Relaxed structures: Mg3BN3

In Mg3BN3, one B atom in 8 was replaced by Ga, Ge or In. All runs used one cell of 56 atoms, in which the atoms and the lattice relaxed.

Mg3BN3 (P63/mmc), relaxed in r2SCAN+rVV10:
{"group": "P6_3/mmc", "cell": {"a": 3.527, "c": 15.985}, "sites": [["B", "2a", 0, 0, 0], ["Mg", "2b", 0, 0, 0.25], ["Mg", "4f", "1/3", "2/3", 0.6227], ["N", "2d", "1/3", "2/3", 0.75], ["N", "4e", 0, 0, 0.0838]]}

Ga substituting for B in Mg3BN3 (P63/mmc), 1 in 8, relaxed in HSE06:
{"group": "P-3m1", "cell": {"a": 7.062, "c": 16.285}, "sites": [["B", "1b", 0, 0, 0.5], ["B", "3e", 0, 0.5, 0], ["B", "3f", 0, 0.5, 0.5], ["Ga", "1a", 0, 0, 0], ["Mg", "2c", 0, 0, 0.2457], ["Mg", "2d", "1/3", "2/3", 0.6205], ["Mg", "2d", "1/3", "2/3", 0.8745], ["Mg", "6i", 0.0006, 0.5003, 0.7428], ["Mg", "6i", 0.1649, 0.3298, 0.3789], ["Mg", "6i", 0.1717, 0.3434, 0.1294], ["N", "2c", 0, 0, 0.1062], ["N", "2c", 0, 0, 0.4182], ["N", "2d", "1/3", "2/3", 0.7472], ["N", "6i", 0.0009, 0.5004, 0.5821], ["N", "6i", 0.0009, 0.5004, 0.0823], ["N", "6i", 0.1683, 0.3366, 0.2544]]}

Ga substituting for B in Mg3BN3 (P63/mmc), 1 in 8, relaxed in PBEsol:
{"group": "P-3m1", "cell": {"a": 7.069, "c": 16.291}, "sites": [["B", "1b", 0, 0, 0.5], ["B", "3e", 0, 0.5, 0], ["B", "3f", 0, 0.5, 0.5], ["Ga", "1a", 0, 0, 0], ["Mg", "2c", 0, 0, 0.2462], ["Mg", "2d", "1/3", "2/3", 0.6204], ["Mg", "2d", "1/3", "2/3", 0.8749], ["Mg", "6i", 0.0007, 0.5003, 0.7432], ["Mg", "6i", 0.1651, 0.3302, 0.3791], ["Mg", "6i", 0.1718, 0.3435, 0.1288], ["N", "2c", 0, 0, 0.1067], ["N", "2c", 0, 0, 0.4176], ["N", "2d", "1/3", "2/3", 0.7474], ["N", "6i", 0.0007, 0.5004, 0.0829], ["N", "6i", 0.0008, 0.5004, 0.5827], ["N", "6i", 0.1682, 0.3364, 0.2542]]}

Ga substituting for B in Mg3BN3 (P63/mmc), 1 in 8, relaxed in r2SCAN:
{"group": "P-3m1", "cell": {"a": 7.067, "c": 16.266}, "sites": [["B", "1b", 0, 0, 0.5], ["B", "3e", 0, 0.5, 0], ["B", "3f", 0, 0.5, 0.5], ["Ga", "1a", 0, 0, 0], ["Mg", "2c", 0, 0, 0.2458], ["Mg", "2d", "1/3", "2/3", 0.6204], ["Mg", "2d", "1/3", "2/3", 0.8748], ["Mg", "6i", 0.0006, 0.5003, 0.743], ["Mg", "6i", 0.165, 0.33, 0.3791], ["Mg", "6i", 0.1717, 0.3434, 0.1289], ["N", "2c", 0, 0, 0.1065], ["N", "2c", 0, 0, 0.4179], ["N", "2d", "1/3", "2/3", 0.7473], ["N", "6i", 0.0008, 0.5004, 0.5824], ["N", "6i", 0.0008, 0.5004, 0.0826], ["N", "6i", 0.1683, 0.3366, 0.2543]]}

Ga substituting for B in Mg3BN3 (P63/mmc), 1 in 8, relaxed in r2SCAN+rVV10:
{"group": "P-3m1", "cell": {"a": 7.05, "c": 16.246}, "sites": [["B", "1b", 0, 0, 0.5], ["B", "3e", 0, 0.5, 0], ["B", "3f", 0, 0.5, 0.5], ["Ga", "1a", 0, 0, 0], ["Mg", "2c", 0, 0, 0.2459], ["Mg", "2d", "1/3", "2/3", 0.6204], ["Mg", "2d", "1/3", "2/3", 0.8748], ["Mg", "6i", 0.0006, 0.5003, 0.743], ["Mg", "6i", 0.165, 0.33, 0.3791], ["Mg", "6i", 0.1717, 0.3434, 0.1289], ["N", "2c", 0, 0, 0.1066], ["N", "2c", 0, 0, 0.4178], ["N", "2d", "1/3", "2/3", 0.7473], ["N", "6i", 0.0008, 0.5004, 0.5825], ["N", "6i", 0.0008, 0.5004, 0.0827], ["N", "6i", 0.1683, 0.3365, 0.2543]]}

Ge substituting for B in Mg3BN3 (P63/mmc), 1 in 8, spin-polarized, relaxed in HSE06:
56
Lattice="7.0811 -0.0029 0.0077 -3.5431 6.1309 -0.0077 0.0178 -0.0103 16.2104" pbc="T T T"
B 1.754 3.07 0.031
Ge -3.095 5.87 -0.001
N 3.544 -0.002 1.337
N 5.31 3.056 1.337
N 1.763 3.065 1.371
N 7.029 0.025 1.669
Mg 3.556 2.03 2.034
Mg -0.033 2.094 2.054
Mg -1.674 5.049 2.113
Mg 1.706 5.105 2.054
Mg -3.535 6.124 3.964
N 3.536 2.041 4.098
N 0 2.055 4.099
Mg 1.769 3.061 4.076
N -1.75 5.093 4.123
N 1.756 5.097 4.099
Mg 3.548 0.003 4.194
Mg 5.307 3.05 4.194
Mg 0.017 2.021 6.131
Mg -1.793 5.118 6.144
Mg 1.795 5.099 6.131
Mg 3.515 2.053 6.153
N 3.544 0.003 6.755
N 7.081 -0.005 6.786
N 1.767 3.063 6.813
N 5.305 3.053 6.755
B 3.545 0 8.092
B 7.077 -0.003 8.119
B 5.308 3.054 8.092
B 1.761 3.066 8.15
N 3.541 -0.004 9.43
N 5.31 3.059 9.43
N 7.078 -0.004 9.452
N 1.758 3.068 9.488
Mg 1.758 0.994 10.074
Mg 5.322 1.01 10.093
Mg -0.028 4.099 10.065
Mg 3.554 4.105 10.074
Mg 1.754 3.07 11.992
Mg 3.54 -0.003 12.105
N 1.782 1.033 12.098
N 5.295 1.026 12.13
Mg 5.308 3.06 12.105
N -0.011 4.089 12.122
N 3.532 4.065 12.098
Mg 7.079 -0.004 12.242
Mg 1.82 1.089 14.116
Mg 3.502 4.004 14.116
Mg 5.261 1.045 14.189
Mg -0.002 4.084 14.187
N 7.037 0.02 14.577
N 3.527 0.011 14.863
N 1.76 3.067 14.901
N 5.29 3.065 14.863
B 3.527 -0.006 16.206
B 5.305 3.073 16.206

Ge substituting for B in Mg3BN3 (P63/mmc), 1 in 8, spin-polarized, relaxed in PBEsol:
56
Lattice="7.0852 -0.0003 0.0119 -3.5429 6.1358 -0.0119 0.0273 -0.0158 16.2172" pbc="T T T"
B 1.755 3.074 0.049
Ge -3.065 5.857 -0.01
N 5.319 3.058 1.339
N 0.008 6.132 1.327
N 1.773 3.064 1.398
N 7.053 0.016 1.686
Mg 3.571 2.026 2.029
Mg -0.031 2.086 2.04
Mg 1.718 5.116 2.04
Mg -1.662 5.047 2.111
Mg 1.779 3.061 4.043
Mg -3.524 6.123 3.965
N 3.545 2.041 4.098
N 0.008 2.051 4.094
N -1.739 5.092 4.127
N 1.768 5.099 4.094
Mg 3.558 0.002 4.202
Mg 5.317 3.05 4.202
Mg 0.032 2.02 6.134
Mg 1.806 5.094 6.134
Mg 3.517 2.057 6.158
Mg -1.784 5.118 6.151
N 3.555 0.002 6.743
N 5.316 3.052 6.743
N 7.091 -0.006 6.783
N 1.772 3.065 6.822
B 3.556 0 8.09
B 7.086 -0.003 8.126
B 5.318 3.052 8.09
B 1.766 3.068 8.168
N 3.55 -0.003 9.437
N 5.318 3.059 9.437
N 7.086 -0.003 9.47
N 1.763 3.07 9.515
Mg 1.767 0.989 10.074
Mg 5.327 1.012 10.1
Mg -0.03 4.105 10.066
Mg 3.567 4.107 10.074
Mg 1.758 3.073 11.982
Mg 3.543 -0.004 12.135
N 1.785 1.034 12.104
N 5.301 1.027 12.147
Mg 5.315 3.065 12.135
N -0.007 4.092 12.128
N 3.537 4.069 12.104
Mg 7.089 -0.005 12.25
Mg 1.815 1.1 14.13
Mg 3.495 4.01 14.13
Mg 5.267 1.047 14.213
Mg 0.005 4.085 14.199
N 7.045 0.02 14.576
N 3.524 0.011 14.853
N 1.758 3.073 14.917
N 5.292 3.074 14.853
B 3.52 -0.012 16.205
B 5.31 3.089 16.205

Ge substituting for B in Mg3BN3 (P63/mmc), 1 in 8, spin-polarized, relaxed in r2SCAN:
56
Lattice="7.0865 -0.0037 0.0081 -3.5465 6.1353 -0.0081 0.0186 -0.0107 16.1924" pbc="T T T"
B 1.756 3.071 0.045
Ge -3.101 5.876 -0.002
N 3.55 -0.003 1.332
N 5.316 3.055 1.332
N 1.766 3.065 1.387
N 7.032 0.025 1.678
Mg 3.565 2.027 2.027
Mg -0.036 2.095 2.047
Mg 1.705 5.112 2.047
Mg -1.677 5.053 2.103
Mg -3.538 6.128 3.959
N 3.54 2.041 4.093
N 0.001 2.056 4.094
Mg 1.773 3.061 4.05
N -1.751 5.096 4.117
N 1.758 5.099 4.094
Mg 3.552 0.002 4.196
Mg 5.312 3.051 4.196
Mg 0.023 2.023 6.127
Mg 3.514 2.056 6.148
Mg -1.796 5.122 6.139
Mg 1.797 5.097 6.127
N 3.548 0.002 6.736
N 5.31 3.055 6.736
N 7.086 -0.006 6.774
N 1.769 3.064 6.813
B 3.548 -0.001 8.077
B 7.083 -0.004 8.11
B 5.313 3.055 8.077
B 1.763 3.067 8.153
N 3.544 -0.004 9.418
N 7.083 -0.004 9.447
N 5.314 3.061 9.418
N 1.76 3.069 9.493
Mg 1.761 0.99 10.06
Mg 5.324 1.011 10.078
Mg -0.031 4.103 10.051
Mg 3.561 4.108 10.06
Mg 1.756 3.071 11.967
Mg 3.542 -0.004 12.104
N 1.783 1.033 12.087
N 5.298 1.027 12.117
Mg 5.312 3.063 12.104
N -0.01 4.091 12.109
N 3.535 4.068 12.087
Mg 7.084 -0.005 12.229
Mg 1.817 1.092 14.109
Mg 3.501 4.008 14.109
Mg 5.264 1.046 14.177
Mg 0.004 4.083 14.176
N 7.038 0.022 14.55
N 3.531 0.009 14.835
N 5.295 3.066 14.835
N 1.761 3.068 14.894
B 3.532 -0.007 16.18
B 5.311 3.072 16.18

Ge substituting for B in Mg3BN3 (P63/mmc), 1 in 8, spin-polarized, relaxed in r2SCAN+rVV10:
56
Lattice="7.0699 -0.0038 0.0093 -3.5383 6.1208 -0.0093 0.0214 -0.0124 16.1728" pbc="T T T"
B 1.752 3.064 0.046
Ge -3.091 5.86 -0.004
N 3.541 -0.003 1.332
N 5.303 3.048 1.332
N 1.763 3.058 1.39
N 7.018 0.024 1.678
Mg 3.557 2.022 2.025
Mg -0.037 2.089 2.043
Mg 1.702 5.1 2.043
Mg -1.673 5.042 2.101
Mg 1.769 3.054 4.042
Mg -3.53 6.113 3.955
N 3.532 2.036 4.088
N 0.001 2.051 4.088
N -1.747 5.084 4.112
N 1.753 5.087 4.088
Mg 3.543 0.002 4.192
Mg 5.299 3.044 4.192
Mg 0.023 2.019 6.12
Mg 3.505 2.052 6.141
Mg -1.792 5.11 6.132
Mg 1.792 5.084 6.12
N 3.539 0.002 6.726
N 5.297 3.047 6.726
N 7.069 -0.006 6.765
N 1.763 3.057 6.804
B 3.542 -0.002 8.067
B 7.067 -0.005 8.102
B 5.302 3.047 8.067
B 1.76 3.059 8.144
N 3.539 -0.006 9.408
N 7.069 -0.006 9.439
N 5.304 3.051 9.408
N 1.759 3.06 9.485
Mg 1.761 0.986 10.048
Mg -0.029 4.092 10.039
Mg 3.556 4.095 10.048
Mg 5.314 1.007 10.068
Mg 1.755 3.062 11.951
Mg 3.536 -0.006 12.092
N 1.781 1.028 12.072
N 5.288 1.022 12.104
Mg 5.303 3.054 12.092
N -0.007 4.079 12.094
N 3.529 4.056 12.072
Mg 7.07 -0.006 12.214
Mg 1.814 1.089 14.091
Mg 3.494 3.998 14.091
Mg 5.254 1.042 14.162
Mg 0.007 4.071 14.158
N 7.024 0.02 14.533
N 3.524 0.007 14.814
N 5.285 3.057 14.814
N 1.759 3.06 14.876
B 3.526 -0.009 16.161
B 5.301 3.064 16.161

In substituting for B in Mg3BN3 (P63/mmc), 1 in 8, relaxed in HSE06:
{"group": "P-3m1", "cell": {"a": 7.054, "c": 16.456}, "sites": [["B", "1b", 0, 0, 0.5], ["B", "3e", 0, 0.5, 0], ["B", "3f", 0, 0.5, 0.5], ["In", "1a", 0, 0, 0], ["Mg", "2c", 0, 0, 0.2475], ["Mg", "2d", "1/3", "2/3", 0.6196], ["Mg", "2d", "1/3", "2/3", 0.8736], ["Mg", "6i", 0.0008, 0.5004, 0.7397], ["Mg", "6i", 0.1649, 0.3297, 0.3802], ["Mg", "6i", 0.1727, 0.3453, 0.1331], ["N", "2c", 0, 0, 0.1161], ["N", "2c", 0, 0, 0.419], ["N", "2d", "1/3", "2/3", 0.7461], ["N", "6i", 0.0015, 0.5008, 0.5813], ["N", "6i", 0.0015, 0.5008, 0.0817], ["N", "6i", 0.1691, 0.3383, 0.2571]]}

In substituting for B in Mg3BN3 (P63/mmc), 1 in 8, relaxed in PBEsol:
{"group": "P-3m1", "cell": {"a": 7.06, "c": 16.466}, "sites": [["B", "1b", 0, 0, 0.5], ["B", "3e", 0, 0.5, 0], ["B", "3f", 0, 0.5, 0.5], ["In", "1a", 0, 0, 0], ["Mg", "2c", 0, 0, 0.2481], ["Mg", "2d", "1/3", "2/3", 0.6195], ["Mg", "2d", "1/3", "2/3", 0.8739], ["Mg", "6i", 0.0009, 0.5005, 0.7401], ["Mg", "6i", 0.1651, 0.3302, 0.3804], ["Mg", "6i", 0.1728, 0.3456, 0.1325], ["N", "2c", 0, 0, 0.1168], ["N", "2c", 0, 0, 0.4185], ["N", "2d", "1/3", "2/3", 0.7462], ["N", "6i", 0.0014, 0.5007, 0.5818], ["N", "6i", 0.0015, 0.5007, 0.0822], ["N", "6i", 0.169, 0.3381, 0.257]]}

In substituting for B in Mg3BN3 (P63/mmc), 1 in 8, relaxed in r2SCAN:
{"group": "P-3m1", "cell": {"a": 7.057, "c": 16.449}, "sites": [["B", "1b", 0, 0, 0.5], ["B", "3e", 0, 0.5, 0], ["B", "3f", 0, 0.5, 0.5], ["In", "1a", 0, 0, 0], ["Mg", "2c", 0, 0, 0.2478], ["Mg", "2d", "1/3", "2/3", 0.6194], ["Mg", "2d", "1/3", "2/3", 0.8738], ["Mg", "6i", 0.0008, 0.5004, 0.7397], ["Mg", "6i", 0.1649, 0.3299, 0.3804], ["Mg", "6i", 0.1726, 0.3453, 0.1328], ["N", "2c", 0, 0, 0.1168], ["N", "2c", 0, 0, 0.4188], ["N", "2d", "1/3", "2/3", 0.746], ["N", "6i", 0.0015, 0.5007, 0.5815], ["N", "6i", 0.0016, 0.5008, 0.0819], ["N", "6i", 0.1692, 0.3383, 0.2572]]}

In substituting for B in Mg3BN3 (P63/mmc), 1 in 8, relaxed in r2SCAN+rVV10:
{"group": "P-3m1", "cell": {"a": 7.041, "c": 16.429}, "sites": [["B", "1b", 0, 0, 0.5], ["B", "3e", 0, 0.5, 0], ["B", "3f", 0, 0.5, 0.5], ["In", "1a", 0, 0, 0], ["Mg", "2c", 0, 0, 0.248], ["Mg", "2d", "1/3", "2/3", 0.6194], ["Mg", "2d", "1/3", "2/3", 0.8737], ["Mg", "6i", 0.0009, 0.5004, 0.7397], ["Mg", "6i", 0.165, 0.33, 0.3804], ["Mg", "6i", 0.1727, 0.3453, 0.1328], ["N", "2c", 0, 0, 0.1169], ["N", "2c", 0, 0, 0.4187], ["N", "2d", "1/3", "2/3", 0.746], ["N", "6i", 0.0015, 0.5007, 0.5816], ["N", "6i", 0.0016, 0.5008, 0.082], ["N", "6i", 0.1691, 0.3383, 0.2572]]}
